Relaxed structures: YNbO4

In YNbO4, every Y atom was replaced by Sc, La or Lu. Each began in the structure of YNbO4, and the atoms and the lattice relaxed within its symmetry.

LuNbO4 (Cmmm), unstable to distortion according to a learned potential, relaxed in r2SCAN (VASP):
{"group": "Cmmm", "cell": {"a": 6.844, "b": 7.025, "c": 3.204}, "sites": [["Lu", "2a", 0, 0, 0], ["Nb", "2c", 0, 0.5, 0.5], ["O", "4h", 0.2163, 0, 0.5], ["O", "4i", 0, 0.3191, 0]]}
